Computed properties of TiCo4Pt (F-43m)

The starting structure is a calculated one from the Alexandria database (agm001186114).

How was it computed?
PBEsol: plane-wave DFT (VASP), gave the structure
SevenNet-l3i5: machine-learned potential, relaxed for itself

Computing times, on virtual CPUs of a shared AMD EPYC server
Method | k-points | One run
PBEsol (VASP) | 10×10×10 | not given
OFR2 (VASP) | 10×10×10 | not given
r2SCAN+rVV10 (our DFT code) | 10×10×10 | 51 s on 1 CPU
SevenNet-l3i5 | n/a | under 1 s on 1 CPU
PBEsol+DMFT (w2dynamics) | 12×12×12 | not given
One run is the wall time to compute the 6-atom cell from scratch, at fixed geometry with those k-points, plus any analysis of its bands, orbitals and charges, which differs between methods. DMFT's k-points and times are for primitive cells, which can have fewer atoms, and one run covers its bands and all the iterations of its loop.

The orbital moments come from the runs for the magnetic anisotropy, which add spin-orbit coupling to each method's collinear density on a finer k-mesh than the one listed (in the first method, 12×12×12), with the spins along a cube axis. The element is Co. Such a moment is a mean over its atoms, is positive along an atom's spin, and counts only what lies near the atom, in a way that differs between programs. In tests, PBEsol's were about right for Ni, but 25 to 40% below the measured ones for Fe and Co. The spins were started parallel, and another order may lie lower. The k-mesh alone can make changes of about 3% in the density of states, so its trend here is hardly resolved.

Where are the atoms?
The crystal is cubic (F-43m). Its primitive cell in extended XYZ format, in Å:
6
Lattice="-4.6537 0 0 -2.3269 -4.0302 0 -2.3269 -1.3434 3.7998" pbc="T T T"
Ti 0 0 0
Co -4.654 -4.024 1.427
Co -4.654 -2.687 3.319
Co -3.495 -2.018 1.427
Co -5.812 -2.018 1.427
Pt -6.981 -4.03 2.85

What does the calculation predict?
Property | Method and value
Formation energy (eV/atom) | PBEsol gives −0.287, SevenNet-l3i5 gives −0.299
Spin moment per atom (μB) | PBEsol gives 0.90
Volume per atom (Å³) | PBEsol gives 11.88, SevenNet-l3i5 gives 12.41
Orbital moment of the most magnetic element (μB) | PBEsol gives 0.051

It has no band gap in PBEsol, and the states at the Fermi level are mainly Co d. The hybrid HSE06 in our DFT code has no result, as its electronic state failed the program's own checks. The hybrid HISS in our DFT code has no result, as its electronic state failed the program's own checks. Dynamical mean-field theory (PBEsol+DMFT in w2dynamics; U = 7.3 eV and J = 0.88 eV on Co d; U = 3.7 eV and J = 0.57 eV on Ti d) describes the paramagnet at 600 K. Such results depend on U and J. The paramagnet is a Fermi liquid. It has a mass enhancement of 1.9 and no large unscreened d moment.

What is known of its stability?
At 0 K, PBEsol finds no imaginary vibration at the zone centre, though SevenNet-l3i5 finds it unstable, with imaginary vibration at the zone centre (down to 90i cm⁻¹).